Monoclinic Ga4As3F3 from first principles

This crystal was derived from Ga4N3F3 (C2; itself made from Ga2O3 by substitution) by replacing N by As.

How was it computed?
PBE: plane-wave DFT (VASP), gave the structure
PET-MAD-S 1.6: machine-learned potential, relaxed for itself
TASK: meta-GGA DFT (GPAW), at the PBE geometry

Computing times, on virtual CPUs of a shared server
Method | k-points | One run
PBE (VASP) | 6×6×6 | not given
TASK (GPAW) | 6×6×6 | 4.3 min on 8 CPUs
PET-MAD-S 1.6 | n/a | under 1 s on 1 CPU
One run is the wall time to compute the 10-atom cell from scratch, at fixed geometry with those k-points, plus any analysis of its bands, orbitals and charges, which differs between methods.

Where are the atoms?
The crystal is monoclinic, C2 (No. 5), with a = 11.519 Å, b = 6.045 Å, c = 6.218 Å, β = 114.2°. Its sites are As 2a (0, 0.013, 0), 4c (0.1455, 0.398, 0.487); F 4c (0.1502, 0.544, 0.028), 2b (0, 0.904, 1/2); Ga 4c (0.1244, 0.790, 0.365), 4c (0.0808, 0.310, 0.813).

What does the calculation predict?
Property | Method and value
Band gap (eV) | PBE gives 0.03, TASK gives 0.75
Formation energy (eV/atom) | PBE gives −1.013, PET-MAD-S 1.6 gives −1.132
Volume per atom (Å³) | PBE gives 19.75, PET-MAD-S 1.6 gives 18.74
Bulk modulus (GPa) | PET-MAD-S 1.6 gives 47

What is known of its stability?
At 0 K, PET-MAD-S 1.6 finds no imaginary vibration in a supercell of 80 atoms.